Relaxed structures from a DFT study of interstitial H in InSb (F-43m)

They can include metastable forms and reference structures, such as a clean host or a free molecule. Learned potentials proposed many of the starting structures, and made any amorphous part.

A periodic cell (HIn27Sb27, charge -1), relaxed in HSE06:
55
Lattice="9.7811 0 -9.7811 0 9.7811 -9.7811 9.7811 9.7811 0" pbc="T T T"
In 12.938 12.94 -19.467
In 16.32 16.33 -19.514
Sb 11.13 11.174 -18.208
Sb 14.625 14.645 -17.959
Sb 17.884 17.895 -17.769
In 12.921 9.9 -16.419
In 9.875 12.945 -16.399
In 16.272 13.072 -16.294
In 13.061 16.281 -16.281
In 9.821 6.526 -16.223
In 6.537 9.833 -16.203
Sb 11.456 8.2 -14.652
Sb 14.619 11.412 -14.719
Sb 11.383 14.651 -14.713
Sb 8.196 11.476 -14.633
Sb 17.939 14.664 -14.65
Sb 14.689 17.932 -14.647
In 13.044 13.072 -13.068
In 9.84 3.326 -13.01
In 6.549 6.533 -13.011
In 13.088 6.59 -12.994
In 3.353 9.836 -13.021
In 9.803 9.803 -13.017
In 16.305 9.877 -13.035
In 6.576 13.107 -12.985
In 9.828 16.337 -13.019
Sb 11.473 4.928 -11.369
Sb 8.175 8.168 -11.383
Sb 14.72 8.213 -11.37
Sb 11.442 11.44 -11.39
Sb 4.928 11.476 -11.363
Sb 17.919 11.537 -11.418
Sb 8.205 14.718 -11.357
Sb 14.689 14.666 -11.403
Sb 11.564 17.907 -11.449
In 9.808 6.539 -9.75
In 6.542 9.803 -9.756
In 6.544 3.328 -9.719
In 3.335 6.53 -9.743
In 13.066 9.815 -9.744
In 9.814 13.059 -9.744
Sb 8.19 4.927 -8.085
Sb 4.906 8.2 -8.102
Sb 11.441 8.173 -8.117
Sb 8.168 11.441 -8.116
Sb 14.705 11.439 -8.106
Sb 11.445 14.704 -8.117
In 3.301 3.304 -6.478
In 6.563 6.589 -6.471
In 9.814 9.816 -6.492
Sb 11.453 11.442 -4.855
Sb 4.93 4.942 -4.846
Sb 8.187 8.213 -4.841
H 8.244 8.131 -1.532
In 9.275 9.244 -0.491

A periodic cell (HIn27Sb27, net moment 1 μB), relaxed in HSE06:
55
Lattice="9.7811 0 -9.7811 0 9.7811 -9.7811 9.7811 9.7811 0" pbc="T T T"
In 12.938 12.95 -19.464
In 16.328 16.343 -19.512
Sb 11.127 11.165 -18.212
Sb 14.63 14.642 -17.954
Sb 17.889 17.897 -17.763
In 12.919 9.91 -16.421
In 9.878 12.952 -16.399
In 16.275 13.075 -16.291
In 13.056 16.291 -16.285
In 9.823 6.531 -16.22
In 6.533 9.84 -16.203
Sb 11.459 8.196 -14.651
Sb 14.62 11.405 -14.719
Sb 11.386 14.646 -14.707
Sb 8.194 11.471 -14.632
Sb 17.94 14.659 -14.649
Sb 14.688 17.925 -14.649
In 13.048 13.075 -13.065
In 9.843 3.331 -13.015
In 6.548 6.536 -13.011
In 13.09 6.595 -12.994
In 3.352 9.84 -13.023
In 9.803 9.809 -13.019
In 16.305 9.881 -13.034
In 6.572 13.113 -12.987
In 9.827 16.347 -13.011
Sb 11.473 4.923 -11.369
Sb 8.174 8.164 -11.384
Sb 14.722 8.207 -11.37
Sb 11.442 11.434 -11.389
Sb 4.927 11.471 -11.365
Sb 17.918 11.535 -11.421
Sb 8.202 14.713 -11.358
Sb 14.692 14.66 -11.4
Sb 11.571 17.902 -11.446
In 9.805 6.542 -9.753
In 6.541 9.81 -9.756
In 6.544 3.332 -9.715
In 3.34 6.532 -9.738
In 13.067 9.82 -9.746
In 9.813 13.065 -9.747
Sb 8.189 4.923 -8.084
Sb 4.907 8.198 -8.1
Sb 11.438 8.171 -8.121
Sb 8.17 11.436 -8.117
Sb 14.703 11.435 -8.106
Sb 11.442 14.699 -8.119
In 3.298 3.309 -6.48
In 6.562 6.596 -6.469
In 9.813 9.82 -6.493
Sb 11.453 11.435 -4.856
Sb 4.928 4.937 -4.849
Sb 8.188 8.208 -4.839
H 8.234 8.1 -1.542
In 9.271 9.248 -0.5

A periodic cell (HIn27Sb27, net moment 1 μB), relaxed in HSE06:
55
Lattice="9.7811 0 -9.7811 0 9.7811 -9.7811 9.7811 9.7811 0" pbc="T T T"
H 18.662 18.555 -18.79
Sb 14.621 14.613 -17.971
Sb 11.426 11.441 -17.939
Sb 17.555 17.59 -17.6
Sb 11.42 8.163 -14.694
Sb 8.165 11.428 -14.688
Sb 14.673 11.417 -14.695
Sb 17.933 14.645 -14.685
Sb 11.411 14.68 -14.694
Sb 14.673 17.916 -14.713
In 9.78 9.779 -13.059
In 13.043 13.048 -13.067
In 16.314 16.304 -13.083
Sb 11.41 4.89 -11.452
Sb 4.882 11.407 -11.464
Sb 17.92 11.467 -11.477
Sb 11.47 17.942 -11.497
Sb 8.148 8.152 -11.44
Sb 14.668 8.16 -11.449
Sb 11.409 11.419 -11.439
Sb 8.158 14.683 -11.446
Sb 14.674 14.686 -11.448
In 6.528 3.293 -9.814
In 3.278 6.547 -9.818
In 9.79 6.524 -9.82
In 6.519 9.798 -9.823
In 13.033 9.776 -9.812
In 9.775 13.046 -9.808
Sb 8.155 4.91 -8.179
Sb 11.412 8.147 -8.18
Sb 4.901 8.167 -8.18
Sb 8.15 11.414 -8.183
Sb 14.662 11.434 -8.209
Sb 11.415 14.691 -8.204
In 13.046 6.509 -6.561
In 9.794 9.795 -6.556
In 6.52 13.044 -6.553
In 13.04 13.059 -6.568
In 6.447 0.079 -6.483
In 9.78 3.284 -6.546
In 0.044 6.462 -6.479
In 6.525 6.535 -6.546
In 3.27 9.791 -6.55
Sb 4.894 4.894 -4.929
Sb 8.159 8.168 -4.926
Sb 11.429 11.418 -4.931
In 6.52 3.27 -3.285
In 3.265 6.517 -3.293
In 9.786 6.543 -3.292
In 6.533 9.79 -3.29
In 13.067 9.763 -3.335
In 9.79 13.043 -3.312
In 0.168 0.159 -0.215
In 3.242 3.236 -0.05
In 6.423 6.434 -0.067

A periodic cell (HIn27Sb27, charge +1), relaxed in DD-RSH-CAM:
55
Lattice="9.7811 0 -9.7811 0 9.7811 -9.7811 9.7811 9.7811 0" pbc="T T T"
H 18.571 18.753 -18.796
Sb 11.464 11.45 -17.871
Sb 14.653 14.649 -17.939
Sb 17.68 17.675 -17.752
Sb 11.434 8.165 -14.671
Sb 8.156 11.396 -14.694
Sb 14.679 11.431 -14.685
Sb 11.407 14.671 -14.683
Sb 17.921 14.689 -14.717
Sb 14.638 17.908 -14.681
In 9.781 9.779 -13.051
In 13.036 13.044 -13.054
In 16.304 16.307 -13.062
Sb 14.645 8.157 -11.456
Sb 17.868 11.468 -11.505
Sb 8.149 14.637 -11.461
Sb 11.43 17.885 -11.469
Sb 11.406 4.877 -11.437
Sb 8.15 8.148 -11.439
Sb 4.876 11.397 -11.442
Sb 11.409 11.413 -11.434
Sb 14.669 14.678 -11.442
In 6.513 3.293 -9.787
In 3.29 6.527 -9.786
In 9.789 6.527 -9.82
In 6.528 9.789 -9.82
In 13.027 9.776 -9.806
In 9.776 13.035 -9.804
Sb 8.162 4.904 -8.185
Sb 11.407 8.147 -8.181
Sb 4.918 8.155 -8.179
Sb 8.152 11.406 -8.183
Sb 14.664 11.411 -8.199
Sb 11.431 14.656 -8.199
In 9.787 9.784 -6.558
In 6.535 13.03 -6.552
In 13.045 13.03 -6.551
In 6.434 0.042 -6.478
In 9.751 3.287 -6.524
In 0.101 6.479 -6.499
In 6.519 6.504 -6.55
In 13.018 6.514 -6.55
In 3.313 9.753 -6.521
Sb 4.892 4.875 -4.927
Sb 8.149 8.149 -4.945
Sb 11.406 11.409 -4.924
In 6.505 3.234 -3.3
In 3.263 6.487 -3.29
In 9.742 6.516 -3.308
In 6.513 9.747 -3.318
In 13.034 9.777 -3.299
In 9.782 13.071 -3.326
In 0.307 0.347 -0.327
In 6.427 6.425 -0.122
In 3.268 3.261 -0.03

A periodic cell (HIn27Sb27, charge -1), relaxed in DD-RSH-CAM:
55
Lattice="9.7811 0 -9.7811 0 9.7811 -9.7811 9.7811 9.7811 0" pbc="T T T"
In 12.938 12.94 -19.467
In 16.32 16.33 -19.514
Sb 11.13 11.174 -18.208
Sb 14.625 14.645 -17.959
Sb 17.884 17.895 -17.769
In 12.921 9.9 -16.419
In 9.875 12.945 -16.399
In 16.272 13.072 -16.294
In 13.061 16.281 -16.281
In 9.821 6.526 -16.223
In 6.537 9.833 -16.203
Sb 11.456 8.2 -14.652
Sb 14.619 11.412 -14.719
Sb 11.383 14.651 -14.713
Sb 8.196 11.476 -14.633
Sb 17.939 14.664 -14.65
Sb 14.689 17.932 -14.647
In 13.044 13.072 -13.068
In 9.84 3.326 -13.01
In 6.549 6.533 -13.011
In 13.088 6.59 -12.994
In 3.353 9.836 -13.021
In 9.803 9.803 -13.017
In 16.305 9.877 -13.035
In 6.576 13.107 -12.985
In 9.828 16.337 -13.019
Sb 11.473 4.928 -11.369
Sb 8.175 8.168 -11.383
Sb 14.72 8.213 -11.37
Sb 11.442 11.44 -11.39
Sb 4.928 11.476 -11.363
Sb 17.919 11.537 -11.418
Sb 8.205 14.718 -11.357
Sb 14.689 14.666 -11.403
Sb 11.564 17.907 -11.449
In 9.808 6.539 -9.75
In 6.542 9.803 -9.756
In 6.544 3.328 -9.719
In 3.335 6.53 -9.743
In 13.066 9.815 -9.744
In 9.814 13.059 -9.744
Sb 8.19 4.927 -8.085
Sb 4.906 8.2 -8.102
Sb 11.441 8.173 -8.117
Sb 8.168 11.441 -8.116
Sb 14.705 11.439 -8.106
Sb 11.445 14.704 -8.117
In 3.301 3.304 -6.478
In 6.563 6.589 -6.471
In 9.814 9.816 -6.492
Sb 11.453 11.442 -4.855
Sb 4.93 4.942 -4.846
Sb 8.187 8.213 -4.841
H 8.244 8.131 -1.532
In 9.275 9.244 -0.491

A periodic cell (HIn27Sb27, net moment 1 μB), relaxed in DD-RSH-CAM:
55
Lattice="9.7811 0 -9.7811 0 9.7811 -9.7811 9.7811 9.7811 0" pbc="T T T"
In 12.933 12.945 -19.46
In 16.33 16.343 -19.513
Sb 11.116 11.154 -18.224
Sb 14.628 14.641 -17.957
Sb 17.89 17.898 -17.759
In 12.913 9.913 -16.426
In 9.883 12.947 -16.405
In 16.273 13.075 -16.292
In 13.056 16.29 -16.285
In 9.826 6.53 -16.219
In 6.533 9.843 -16.203
Sb 11.462 8.197 -14.651
Sb 14.618 11.402 -14.721
Sb 11.383 14.645 -14.709
Sb 8.196 11.474 -14.632
Sb 17.94 14.658 -14.649
Sb 14.688 17.925 -14.649
In 13.048 13.076 -13.067
In 9.846 3.332 -13.014
In 6.549 6.536 -13.011
In 13.091 6.596 -12.994
In 3.353 9.843 -13.023
In 9.803 9.809 -13.019
In 16.307 9.883 -13.033
In 6.572 13.114 -12.987
In 9.827 16.348 -13.009
Sb 11.476 4.923 -11.368
Sb 8.174 8.165 -11.384
Sb 14.722 8.208 -11.369
Sb 11.442 11.435 -11.39
Sb 4.927 11.473 -11.363
Sb 17.919 11.539 -11.419
Sb 8.203 14.711 -11.357
Sb 14.691 14.659 -11.4
Sb 11.575 17.903 -11.444
In 9.805 6.542 -9.752
In 6.541 9.81 -9.756
In 6.545 3.333 -9.712
In 3.341 6.532 -9.735
In 13.066 9.82 -9.746
In 9.813 13.063 -9.747
Sb 8.191 4.923 -8.08
Sb 4.907 8.199 -8.097
Sb 11.438 8.171 -8.121
Sb 8.169 11.436 -8.117
Sb 14.701 11.435 -8.106
Sb 11.441 14.699 -8.119
In 3.297 3.309 -6.481
In 6.563 6.597 -6.468
In 9.813 9.82 -6.494
Sb 11.453 11.435 -4.857
Sb 4.928 4.937 -4.849
Sb 8.189 8.209 -4.838
H 8.236 8.103 -1.54
In 9.266 9.243 -0.504

A periodic cell (HIn27Sb27, net moment 1 μB), relaxed in DD-RSH-CAM:
55
Lattice="9.7811 0 -9.7811 0 9.7811 -9.7811 9.7811 9.7811 0" pbc="T T T"
H 18.659 18.556 -18.796
Sb 14.62 14.611 -17.973
Sb 11.426 11.443 -17.93
Sb 17.549 17.587 -17.595
Sb 11.42 8.164 -14.692
Sb 8.166 11.426 -14.687
Sb 14.676 11.418 -14.693
Sb 17.934 14.649 -14.688
Sb 11.412 14.682 -14.691
Sb 14.676 17.914 -14.716
In 9.781 9.779 -13.057
In 13.044 13.048 -13.067
In 16.314 16.305 -13.084
Sb 11.409 4.888 -11.453
Sb 14.668 8.16 -11.45
Sb 4.878 11.403 -11.466
Sb 17.917 11.47 -11.476
Sb 11.468 17.941 -11.493
Sb 8.146 8.15 -11.439
Sb 11.41 11.42 -11.438
Sb 8.158 14.682 -11.449
Sb 14.673 14.688 -11.448
In 6.527 3.295 -9.813
In 3.279 6.548 -9.817
In 9.79 6.524 -9.819
In 6.518 9.799 -9.822
In 13.031 9.774 -9.813
In 9.774 13.047 -9.809
Sb 8.155 4.91 -8.178
Sb 11.413 8.145 -8.178
Sb 4.901 8.167 -8.179
Sb 8.15 11.414 -8.182
Sb 14.661 11.433 -8.212
Sb 11.418 14.689 -8.207
In 13.048 6.506 -6.561
In 9.794 9.796 -6.556
In 6.52 13.047 -6.554
In 13.04 13.058 -6.569
In 6.446 0.082 -6.484
In 9.778 3.287 -6.542
In 0.049 6.464 -6.483
In 6.525 6.536 -6.545
In 3.273 9.791 -6.547
Sb 4.894 4.892 -4.93
Sb 8.16 8.168 -4.925
Sb 11.43 11.417 -4.93
In 6.519 3.267 -3.286
In 3.266 6.516 -3.294
In 9.785 6.545 -3.29
In 6.534 9.79 -3.289
In 13.065 9.758 -3.336
In 9.789 13.043 -3.315
In 0.173 0.17 -0.217
In 3.24 3.234 -0.052
In 6.424 6.432 -0.07
